Relaxed structures: ZnIn2

Films of ZnIn2 with (101) faces were cut to different thicknesses. Each has the bulk's composition, and bare surfaces. The in-plane lattice was held at the bulk's, and all atoms relaxed.

ZnIn2 (I4/mcm), relaxed in PBEsol (VASP):
{"group": "I4/mcm", "cell": {"a": 7.017, "c": 5.272}, "sites": [["In", "8h", 0.156, 0.344, 0], ["Zn", "4a", 0, 0, 0.25]]}

The (101) surface of ZnIn2 (I4/mcm), 4.2 Å film, relaxed in PBEsol (VASP):
6
Lattice="5.6184 -0.0001 0 -1.2364 5.4807 0 0 0 15.8941" pbc="T T F"
In 0.167 2.355 6.427
Zn -0.671 5.097 6.998
In 3.443 0.348 7.368
In 3.411 3.156 8.527
Zn 0.671 3.887 8.896
In 1.069 1.149 9.467

The (101) surface of ZnIn2 (I4/mcm), 6.3 Å film, relaxed in PBEsol (VASP):
9
Lattice="5.6184 -0.0001 0 -1.2364 5.4807 0 0 0 17.9972" pbc="T T F"
In 0.608 2.417 6.51
Zn -0.61 5.133 6.991
In 3.446 0.375 7.215
In 3.398 3.161 8.394
Zn 0.63 4.013 8.999
In 0.426 1.044 9.603
In 3.316 0.479 10.782
Zn 1.995 3.049 11.007
In 4.696 3.64 11.487

The (101) surface of ZnIn2 (I4/mcm), 8.4 Å film, relaxed in PBEsol (VASP):
12
Lattice="5.6184 -0.0001 0 -1.2364 5.4807 0 0 0 20.1002" pbc="T T F"
In 0.089 2.378 6.493
Zn -0.797 5.072 6.984
In 3.176 0.318 7.251
In 3.267 3.159 8.505
Zn 0.49 3.964 9.034
In 0.401 1.109 9.459
In 3.308 0.418 10.641
Zn 1.982 3.043 11.066
In -0.795 3.849 11.595
In 0.533 1.209 12.849
Zn 3.269 1.935 13.116
In 2.383 4.629 13.607

The (101) surface of ZnIn2 (I4/mcm), 10.5 Å film, relaxed in PBEsol (VASP):
15
Lattice="5.6184 -0.0001 0 -1.2364 5.4807 0 0 0 22.2033" pbc="T T F"
In 0.139 2.518 6.532
Zn -0.75 5.182 7.016
In 3.249 0.447 7.27
In 3.298 3.262 8.539
Zn 0.568 4.086 9.083
In 0.452 1.213 9.476
In 3.346 0.507 10.683
Zn 1.952 3.132 11.102
In 4.703 3.914 11.52
In 0.41 1.246 12.727
Zn 3.188 1.992 13.121
In 1.783 4.473 13.664
In 4.667 3.805 14.933
Zn 4.547 0.946 15.187
In 1.753 1.227 15.671
